Relaxed structures: BaIrGe

Films of BaIrGe with (100) faces were cut to different thicknesses. Each has the bulk's composition, and bare surfaces. Indices refer to the conventional cell of the ordered crystal (P4/nmm). The in-plane lattice was held at the bulk's, and all atoms relaxed.

The (100) surface of BaIrGe (P4/nmm), 4.2 Å film, relaxed in r2SCAN:
6
Lattice="4.2007 0 0 0 10.033 0 0 0 15.0903" pbc="T T F"
Ba 0 8.037 5.986
Ge 0 1.235 6.28
Ir 2.1 0.136 6.644
Ir 0 9.897 8.446
Ge 2.1 8.798 8.811
Ba 2.1 1.996 9.104

The (100) surface of BaIrGe (P4/nmm), 4.2 Å film, relaxed in PBEsol:
6
Lattice="4.1807 0 0 0 9.401 0 0 0 15.0903" pbc="T T F"
Ba 0 7.412 6.051
Ge 0 1.243 6.268
Ir 2.09 0.125 6.645
Ir 0 9.276 8.445
Ge 2.09 8.158 8.822
Ba 2.09 1.989 9.039

The (100) surface of BaIrGe (P4/nmm), 6.3 Å film, relaxed in r2SCAN:
9
Lattice="4.2007 0 0 0 10.033 0 0 0 17.1806" pbc="T T F"
Ba 0 7.943 5.848
Ge 0 1.087 6.435
Ir 2.1 9.958 6.72
Ba 2.1 2.602 8.59
Ge 2.1 8.338 8.59
Ir 0 9.731 8.59
Ir 2.1 9.958 10.46
Ge 0 1.087 10.745
Ba 0 7.943 11.332

The (100) surface of BaIrGe (P4/nmm), 6.3 Å film, relaxed in PBEsol:
9
Lattice="4.1807 0 0 0 9.401 0 0 0 17.1806" pbc="T T F"
Ba 0 7.356 5.881
Ge 0 1.118 6.486
Ir 2.09 9.336 6.772
Ba 2.09 2.629 8.59
Ge 2.09 7.64 8.59
Ir 0 9.064 8.59
Ir 2.09 9.336 10.408
Ge 0 1.118 10.695
Ba 0 7.356 11.3

The (100) surface of BaIrGe (P4/nmm), 8.4 Å film, relaxed in r2SCAN:
12
Lattice="4.2007 0 0 0 10.033 0 0 0 19.2708" pbc="T T F"
Ba 0 7.914 5.939
Ge 0 1.068 6.278
Ir 2.1 9.966 6.665
Ba 2.1 2.7 8.258
Ir 0 9.922 8.619
Ge 2.1 8.614 8.708
Ge 0 1.419 10.563
Ir 2.1 0.111 10.651
Ba 0 7.333 11.012
Ir 0 0.067 12.606
Ge 2.1 8.965 12.992
Ba 2.1 2.119 13.331

The (100) surface of BaIrGe (P4/nmm), 8.4 Å film, relaxed in PBEsol:
12
Lattice="4.1807 0 0 0 9.401 0 0 0 19.2708" pbc="T T F"
Ba 0 7.332 5.976
Ge 0 1.098 6.32
Ir 2.09 9.345 6.698
Ba 2.09 2.68 8.28
Ir 0 9.284 8.636
Ge 2.09 7.953 8.718
Ir 2.09 0.117 10.635
Ge 0 1.448 10.553
Ba 0 6.721 10.991
Ir 0 0.056 12.573
Ge 2.09 8.303 12.951
Ba 2.09 2.069 13.295

The (100) surface of BaIrGe (P4/nmm), 10.5 Å film, relaxed in r2SCAN:
15
Lattice="4.2007 0 0 0 10.033 0 0 0 21.3611" pbc="T T F"
Ba 0 8.04 5.816
Ge 0 1.157 6.348
Ir 2.1 0.009 6.668
Ba 2.1 2.667 8.406
Ge 2.1 8.552 8.608
Ir 0 9.867 8.617
Ge 0 1.17 10.681
Ba 0 7.046 10.681
Ir 2.1 9.914 10.681
Ir 0 9.867 12.745
Ge 2.1 8.552 12.753
Ba 2.1 2.667 12.955
Ir 2.1 0.009 14.693
Ge 0 1.157 15.013
Ba 0 8.04 15.546

The (100) surface of BaIrGe (P4/nmm), 10.5 Å film, relaxed in PBEsol:
15
Lattice="4.1807 0 0 0 9.401 0 0 0 21.3611" pbc="T T F"
Ba 0 7.434 5.886
Ge 0 1.176 6.363
Ir 2.09 0.015 6.701
Ba 2.09 2.617 8.411
Ge 2.09 7.901 8.626
Ir 0 9.237 8.63
Ge 0 1.202 10.681
Ba 0 6.501 10.681
Ir 2.09 9.293 10.681
Ge 2.09 7.901 12.735
Ir 0 9.237 12.731
Ba 2.09 2.617 12.95
Ir 2.09 0.015 14.66
Ge 0 1.176 14.998
Ba 0 7.434 15.475
